Relaxed structures: CdSnO3

In CdSnO3, one Cd atom in 8 was replaced by Cu or Ga. All runs used one cell of 40 atoms, in which the atoms and the lattice relaxed.

Cu substituting for Cd in CdSnO3 (Pnma), 1 in 8, spin-polarized, relaxed in PBEsol (VASP):
40
Lattice="-5.589 0 -5.4632 5.6259 0 -5.5009 0 -7.8875 0" pbc="T T T"
O 1.128 -3.447 -9.886
O 1.128 -0.496 -9.886
O -0.278 -5.916 -8.854
Cd 2.548 -1.972 -8.321
Sn 0.012 -7.887 -8.215
Sn 0.012 -3.945 -8.215
Cd -2.517 -5.916 -8.096
O 0.294 -1.972 -7.516
O 1.698 -7.37 -7.139
O 1.698 -4.462 -7.139
O -1.104 -7.384 -6.554
O -1.104 -4.447 -6.554
O 4.544 -7.399 -6.539
O 4.544 -4.432 -6.539
O -2.483 -1.972 -6.069
O 3.109 -1.972 -6.138
Cd 0.28 -5.916 -5.578
Sn 2.839 -7.875 -5.501
Cd -5.306 -5.916 -5.525
Sn 2.839 -3.956 -5.501
Sn -2.765 -3.909 -5.468
Cu 0.3 -1.972 -5.546
Sn -2.765 -0.035 -5.468
Cd 5.364 -1.972 -5.447
O -3.108 -5.916 -4.909
O 2.5 -5.916 -4.818
O 1.062 -3.37 -4.493
O 1.062 -0.574 -4.493
O 3.897 -3.444 -3.811
O 3.897 -0.5 -3.811
O -1.796 -3.587 -3.687
O -1.796 -0.356 -3.687
O -0.238 -5.916 -3.393
Sn -0.018 -3.929 -2.755
Cd 2.557 -1.972 -2.754
Sn -0.018 -0.015 -2.755
Cd -2.546 -5.916 -2.724
O 0.276 -1.972 -2.125
O 1.711 -7.462 -1.725
O 1.711 -4.369 -1.725

Ga substituting for Cd in CdSnO3 (Pnma), 1 in 8, relaxed in PBEsol (VASP):
40
Lattice="-5.543 0 -5.4597 5.6051 0 -5.523 0 -7.9672 0" pbc="T T T"
O -0.273 -5.975 -8.883
Cd 2.56 -1.992 -8.351
Sn 0.038 -7.942 -8.249
Sn 0.038 -4.009 -8.249
Cd -2.496 -5.975 -8.116
O 0.31 -1.992 -7.452
O 1.721 -7.437 -7.193
O 1.721 -4.514 -7.193
O -1.077 -7.44 -6.568
O -1.077 -4.511 -6.568
O 4.555 -7.52 -6.539
O 4.555 -4.431 -6.539
O 3.08 -1.992 -6.165
O -2.03 -1.992 -5.891
Cd 0.289 -5.975 -5.567
Ga -0.049 -1.992 -5.577
Cd -5.336 -5.975 -5.512
Sn 2.796 -3.977 -5.522
Cd 5.308 -1.992 -5.492
Sn 2.796 -0.007 -5.522
Sn -2.723 -7.954 -5.442
Sn -2.723 -3.997 -5.442
O -3.137 -5.975 -4.907
O 2.492 -5.975 -4.847
O 0.899 -3.403 -4.646
O 0.899 -0.581 -4.646
O -4.441 -3.43 -4.391
O -4.441 -0.554 -4.391
O 3.864 -3.457 -3.822
O 3.864 -0.527 -3.822
O -1.782 -3.65 -3.655
O -1.782 -0.334 -3.655
O -0.196 -5.975 -3.351
Sn 0.013 -3.964 -2.76
Sn 0.013 -0.019 -2.76
Cd -2.492 -5.975 -2.696
Cd 2.631 -1.992 -2.647
O 0.363 -1.992 -2.152
O 1.79 -7.64 -1.776
O 1.79 -4.311 -1.776
